Relaxed structures: TiW2Mo4Al

A uniaxial stress strained TiW2Mo4Al along [0001]. Positive strain is tensile. The atoms and the rest of the lattice relaxed, so that the only stress is the imposed one.

TiW2Mo4Al (R3m), relaxed in r2SCAN (VASP):
{"group": "R3m", "cell": {"a": 4.464, "c": 43.399}, "sites": [["Al", "3a", 0, 0, 0.1246], ["Al", "3a", 0, 0, 0.9998], ["Mo", "3a", 0, 0, 0.0621], ["Mo", "3a", 0, 0, 0.1874], ["Mo", "3a", 0, 0, 0.3122], ["Mo", "3a", 0, 0, 0.4361], ["Mo", "3a", 0, 0, 0.5621], ["Mo", "3a", 0, 0, 0.6889], ["Mo", "3a", 0, 0, 0.8136], ["Mo", "3a", 0, 0, 0.9375], ["Ti", "3a", 0, 0, 0.2507], ["Ti", "3a", 0, 0, 0.7511], ["W", "3a", 0, 0, 0.3744], ["W", "3a", 0, 0, 0.4981], ["W", "3a", 0, 0, 0.6265], ["W", "3a", 0, 0, 0.8748]]}

TiW2Mo4Al (R3m), relaxed in PBEsol (VASP):
{"group": "R3m", "cell": {"a": 4.434, "c": 43.097}, "sites": [["Al", "3a", 0, 0, 0.1246], ["Al", "3a", 0, 0, 0.9999], ["Mo", "3a", 0, 0, 0.0622], ["Mo", "3a", 0, 0, 0.1876], ["Mo", "3a", 0, 0, 0.3122], ["Mo", "3a", 0, 0, 0.4361], ["Mo", "3a", 0, 0, 0.5622], ["Mo", "3a", 0, 0, 0.6889], ["Mo", "3a", 0, 0, 0.8134], ["Mo", "3a", 0, 0, 0.9374], ["Ti", "3a", 0, 0, 0.2506], ["Ti", "3a", 0, 0, 0.751], ["W", "3a", 0, 0, 0.3744], ["W", "3a", 0, 0, 0.4983], ["W", "3a", 0, 0, 0.6263], ["W", "3a", 0, 0, 0.8748]]}

TiW2Mo4Al (R3m), -2% uniaxial strain along [0001], relaxed in r2SCAN (VASP):
{"group": "R3m", "cell": {"a": 4.492, "c": 42.531}, "sites": [["Al", "3a", 0, 0, 0.0001], ["Al", "3a", 0, 0, 0.8754], ["Mo", "3a", 0, 0, 0.0624], ["Mo", "3a", 0, 0, 0.1866], ["Mo", "3a", 0, 0, 0.311], ["Mo", "3a", 0, 0, 0.4379], ["Mo", "3a", 0, 0, 0.5639], ["Mo", "3a", 0, 0, 0.6879], ["Mo", "3a", 0, 0, 0.8126], ["Mo", "3a", 0, 0, 0.9379], ["Ti", "3a", 0, 0, 0.2489], ["Ti", "3a", 0, 0, 0.7495], ["W", "3a", 0, 0, 0.1251], ["W", "3a", 0, 0, 0.3736], ["W", "3a", 0, 0, 0.5017], ["W", "3a", 0, 0, 0.6257]]}

TiW2Mo4Al (R3m), -2% uniaxial strain along [0001], relaxed in PBEsol (VASP):
{"group": "R3m", "cell": {"a": 4.462, "c": 42.236}, "sites": [["Al", "3a", 0, 0, 0.1246], ["Al", "3a", 0, 0, 0.9999], ["Mo", "3a", 0, 0, 0.0622], ["Mo", "3a", 0, 0, 0.1876], ["Mo", "3a", 0, 0, 0.312], ["Mo", "3a", 0, 0, 0.4361], ["Mo", "3a", 0, 0, 0.5622], ["Mo", "3a", 0, 0, 0.6891], ["Mo", "3a", 0, 0, 0.8132], ["Mo", "3a", 0, 0, 0.9375], ["Ti", "3a", 0, 0, 0.2506], ["Ti", "3a", 0, 0, 0.7509], ["W", "3a", 0, 0, 0.3744], ["W", "3a", 0, 0, 0.4984], ["W", "3a", 0, 0, 0.6263], ["W", "3a", 0, 0, 0.8749]]}

TiW2Mo4Al (R3m), -1% uniaxial strain along [0001], relaxed in r2SCAN (VASP):
{"group": "R3m", "cell": {"a": 4.478, "c": 42.965}, "sites": [["Al", "3a", 0, 0, 0.0001], ["Al", "3a", 0, 0, 0.8754], ["Mo", "3a", 0, 0, 0.0625], ["Mo", "3a", 0, 0, 0.1865], ["Mo", "3a", 0, 0, 0.311], ["Mo", "3a", 0, 0, 0.4379], ["Mo", "3a", 0, 0, 0.5639], ["Mo", "3a", 0, 0, 0.6878], ["Mo", "3a", 0, 0, 0.8126], ["Mo", "3a", 0, 0, 0.9379], ["Ti", "3a", 0, 0, 0.2489], ["Ti", "3a", 0, 0, 0.7494], ["W", "3a", 0, 0, 0.1251], ["W", "3a", 0, 0, 0.3736], ["W", "3a", 0, 0, 0.5018], ["W", "3a", 0, 0, 0.6256]]}

TiW2Mo4Al (R3m), -1% uniaxial strain along [0001], relaxed in PBEsol (VASP):
{"group": "R3m", "cell": {"a": 4.448, "c": 42.667}, "sites": [["Al", "3a", 0, 0, 0.1246], ["Al", "3a", 0, 0, 0.9999], ["Mo", "3a", 0, 0, 0.0622], ["Mo", "3a", 0, 0, 0.1876], ["Mo", "3a", 0, 0, 0.3121], ["Mo", "3a", 0, 0, 0.4361], ["Mo", "3a", 0, 0, 0.5622], ["Mo", "3a", 0, 0, 0.689], ["Mo", "3a", 0, 0, 0.8133], ["Mo", "3a", 0, 0, 0.9374], ["Ti", "3a", 0, 0, 0.2506], ["Ti", "3a", 0, 0, 0.751], ["W", "3a", 0, 0, 0.3744], ["W", "3a", 0, 0, 0.4983], ["W", "3a", 0, 0, 0.6263], ["W", "3a", 0, 0, 0.8748]]}

TiW2Mo4Al (R3m), +1% uniaxial strain along [0001], relaxed in r2SCAN (VASP):
{"group": "R3m", "cell": {"a": 4.45, "c": 43.833}, "sites": [["Al", "3a", 0, 0, 0.0002], ["Al", "3a", 0, 0, 0.8754], ["Mo", "3a", 0, 0, 0.0625], ["Mo", "3a", 0, 0, 0.1863], ["Mo", "3a", 0, 0, 0.3111], ["Mo", "3a", 0, 0, 0.4379], ["Mo", "3a", 0, 0, 0.5639], ["Mo", "3a", 0, 0, 0.6877], ["Mo", "3a", 0, 0, 0.8126], ["Mo", "3a", 0, 0, 0.938], ["Ti", "3a", 0, 0, 0.2489], ["Ti", "3a", 0, 0, 0.7493], ["W", "3a", 0, 0, 0.1252], ["W", "3a", 0, 0, 0.3735], ["W", "3a", 0, 0, 0.5019], ["W", "3a", 0, 0, 0.6256]]}

TiW2Mo4Al (R3m), +1% uniaxial strain along [0001], relaxed in PBEsol (VASP):
{"group": "R3m", "cell": {"a": 4.42, "c": 43.529}, "sites": [["Al", "3a", 0, 0, 0.1246], ["Al", "3a", 0, 0, 0.9998], ["Mo", "3a", 0, 0, 0.0621], ["Mo", "3a", 0, 0, 0.1875], ["Mo", "3a", 0, 0, 0.3122], ["Mo", "3a", 0, 0, 0.4361], ["Mo", "3a", 0, 0, 0.5622], ["Mo", "3a", 0, 0, 0.6889], ["Mo", "3a", 0, 0, 0.8135], ["Mo", "3a", 0, 0, 0.9374], ["Ti", "3a", 0, 0, 0.2507], ["Ti", "3a", 0, 0, 0.751], ["W", "3a", 0, 0, 0.3745], ["W", "3a", 0, 0, 0.4983], ["W", "3a", 0, 0, 0.6264], ["W", "3a", 0, 0, 0.8748]]}

TiW2Mo4Al (R3m), +2% uniaxial strain along [0001], relaxed in r2SCAN (VASP):
{"group": "R3m", "cell": {"a": 4.437, "c": 44.267}, "sites": [["Al", "3a", 0, 0, 0.0002], ["Al", "3a", 0, 0, 0.8754], ["Mo", "3a", 0, 0, 0.0625], ["Mo", "3a", 0, 0, 0.1862], ["Mo", "3a", 0, 0, 0.3112], ["Mo", "3a", 0, 0, 0.4378], ["Mo", "3a", 0, 0, 0.5639], ["Mo", "3a", 0, 0, 0.6877], ["Mo", "3a", 0, 0, 0.8126], ["Mo", "3a", 0, 0, 0.938], ["Ti", "3a", 0, 0, 0.2489], ["Ti", "3a", 0, 0, 0.7493], ["W", "3a", 0, 0, 0.1252], ["W", "3a", 0, 0, 0.3735], ["W", "3a", 0, 0, 0.5019], ["W", "3a", 0, 0, 0.6256]]}

TiW2Mo4Al (R3m), +2% uniaxial strain along [0001], relaxed in PBEsol (VASP):
{"group": "R3m", "cell": {"a": 4.407, "c": 43.96}, "sites": [["Al", "3a", 0, 0, 0.1246], ["Al", "3a", 0, 0, 0.9998], ["Mo", "3a", 0, 0, 0.0621], ["Mo", "3a", 0, 0, 0.1875], ["Mo", "3a", 0, 0, 0.3122], ["Mo", "3a", 0, 0, 0.4361], ["Mo", "3a", 0, 0, 0.5623], ["Mo", "3a", 0, 0, 0.6889], ["Mo", "3a", 0, 0, 0.8136], ["Mo", "3a", 0, 0, 0.9373], ["Ti", "3a", 0, 0, 0.2507], ["Ti", "3a", 0, 0, 0.751], ["W", "3a", 0, 0, 0.3745], ["W", "3a", 0, 0, 0.4982], ["W", "3a", 0, 0, 0.6263], ["W", "3a", 0, 0, 0.8748]]}

TiW2Mo4Al (R3m), +2% uniaxial strain along [0001], other dimensions held, relaxed in r2SCAN (VASP):
{"group": "R3m", "cell": {"a": 4.464, "c": 44.267}, "sites": [["Al", "3a", 0, 0, 0.1246], ["Al", "3a", 0, 0, 0.9997], ["Mo", "3a", 0, 0, 0.062], ["Mo", "3a", 0, 0, 0.1875], ["Mo", "3a", 0, 0, 0.3122], ["Mo", "3a", 0, 0, 0.4361], ["Mo", "3a", 0, 0, 0.5621], ["Mo", "3a", 0, 0, 0.6889], ["Mo", "3a", 0, 0, 0.814], ["Mo", "3a", 0, 0, 0.9375], ["Ti", "3a", 0, 0, 0.2507], ["Ti", "3a", 0, 0, 0.7511], ["W", "3a", 0, 0, 0.3744], ["W", "3a", 0, 0, 0.4981], ["W", "3a", 0, 0, 0.6265], ["W", "3a", 0, 0, 0.8748]]}

TiW2Mo4Al (R3m), +2% uniaxial strain along [0001], other dimensions held, relaxed in PBEsol (VASP):
{"group": "R3m", "cell": {"a": 4.434, "c": 43.96}, "sites": [["Al", "3a", 0, 0, 0.0002], ["Al", "3a", 0, 0, 0.8754], ["Mo", "3a", 0, 0, 0.0627], ["Mo", "3a", 0, 0, 0.1862], ["Mo", "3a", 0, 0, 0.3111], ["Mo", "3a", 0, 0, 0.4378], ["Mo", "3a", 0, 0, 0.5639], ["Mo", "3a", 0, 0, 0.6878], ["Mo", "3a", 0, 0, 0.8124], ["Mo", "3a", 0, 0, 0.9379], ["Ti", "3a", 0, 0, 0.249], ["Ti", "3a", 0, 0, 0.7493], ["W", "3a", 0, 0, 0.1252], ["W", "3a", 0, 0, 0.3737], ["W", "3a", 0, 0, 0.5017], ["W", "3a", 0, 0, 0.6255]]}
